Relaxed structures: GeSi3O8

Biaxial strain was applied to GeSi3O8 in the (001) plane. Positive strain is tensile. Indices refer to the conventional cell of the ordered crystal (C2). On the tetragonal axes of the simpler crystal in which Si and Ge aren't told apart, (001) is of the type {001}. The atoms and the rest of the lattice relaxed, so that the only stress is the imposed one.

GeSi3O8 (C2), -1% biaxial strain in the (001) plane, relaxed in PBE (VASP):
{"group": "C2", "cell": {"a": 7.134, "b": 7.131, "c": 7.104, "beta": 90.25}, "sites": [["Ge", "2b", 0, 0.1969, 0.5], ["O", "4c", 0.0527, 0.3284, 0.2985], ["O", "4c", 0.0724, 0.6786, 0.176], ["O", "4c", 0.1679, 0.9391, 0.9244], ["O", "4c", 0.1903, 0.0522, 0.5594], ["Si", "2a", 0, 0.8055, 0], ["Si", "4c", 0.1955, 0.5004, 0.2473]]}

GeSi3O8 (C2), -0.5% biaxial strain in the (001) plane, relaxed in PBE (VASP):
{"group": "C2", "cell": {"a": 7.17, "b": 7.167, "c": 7.104, "beta": 90.27}, "sites": [["Ge", "2b", 0, 0.1985, 0.5], ["O", "4c", 0.0544, 0.3301, 0.2996], ["O", "4c", 0.0751, 0.6772, 0.1744], ["O", "4c", 0.1659, 0.937, 0.9224], ["O", "4c", 0.1891, 0.0543, 0.5597], ["Si", "2a", 0, 0.8037, 0], ["Si", "4c", 0.1973, 0.5004, 0.2476]]}

GeSi3O8 (C2), +0.5% biaxial strain in the (001) plane, relaxed in PBE (VASP):
{"group": "C2", "cell": {"a": 7.242, "b": 7.239, "c": 7.105, "beta": 90.3}, "sites": [["Ge", "2b", 0, 0.2017, 0.5], ["O", "4c", 0.0579, 0.3335, 0.3019], ["O", "4c", 0.0808, 0.6742, 0.1708], ["O", "4c", 0.1618, 0.9324, 0.918], ["O", "4c", 0.187, 0.0587, 0.5605], ["Si", "2a", 0, 0.8001, 0], ["Si", "4c", 0.2008, 0.5003, 0.2481]]}

GeSi3O8 (C2), +1% biaxial strain in the (001) plane, relaxed in PBE (VASP):
{"group": "C2", "cell": {"a": 7.278, "b": 7.275, "c": 7.112, "beta": 90.32}, "sites": [["Ge", "2b", 0, 0.2036, 0.5], ["O", "4c", 0.0596, 0.3354, 0.3033], ["O", "4c", 0.0843, 0.6726, 0.1684], ["O", "4c", 0.1592, 0.9298, 0.915], ["O", "4c", 0.1859, 0.0612, 0.5609], ["Si", "2a", 0, 0.798, 0], ["Si", "4c", 0.2029, 0.5002, 0.2485]]}

GeSi3O8 (C2), +1% biaxial strain in the (001) plane, other dimensions held, relaxed in PBE (VASP):
{"group": "C2", "cell": {"a": 7.278, "b": 7.275, "c": 7.106, "beta": 90.29}, "sites": [["Ge", "2b", 0, 0.2034, 0.5], ["O", "4c", 0.0595, 0.3354, 0.3032], ["O", "4c", 0.0841, 0.6726, 0.1686], ["O", "4c", 0.1593, 0.93, 0.9152], ["O", "4c", 0.186, 0.061, 0.5607], ["Si", "2a", 0, 0.7981, 0], ["Si", "4c", 0.2028, 0.5002, 0.2485]]}
